Relaxed structures: ZrTi2V2N5

Films of ZrTi2V2N5 were cut with (001) or (110) faces. Each has the bulk's composition, and bare surfaces. Indices refer to the conventional cell of the ordered crystal (I4/mmm). The in-plane lattice was held at the bulk's, and all atoms relaxed.

The (001) surface of ZrTi2V2N5 (I4/mmm), 10.6 Å film, relaxed in r2SCAN:
10
Lattice="3.0235 0 0 0 3.0235 0 0 0 21.5331" pbc="T T F"
N 1.512 1.512 6.429
Ti 0 0 6.609
N 0 0 8.548
V 1.512 1.512 8.523
Zr 0 0 10.767
N 1.512 1.512 10.767
N 0 0 12.986
V 1.512 1.512 13.01
Ti 0 0 14.924
N 1.512 1.512 15.104

The (001) surface of ZrTi2V2N5 (I4/mmm), 10.6 Å film, relaxed in PBEsol:
10
Lattice="3.0046 0 0 0 3.0046 0 0 0 21.5331" pbc="T T F"
N 1.502 1.502 6.469
Ti 0 0 6.642
N 0 0 8.566
V 1.502 1.502 8.558
Zr 0 0 10.767
N 1.502 1.502 10.767
N 0 0 12.968
V 1.502 1.502 12.975
Ti 0 0 14.891
N 1.502 1.502 15.064
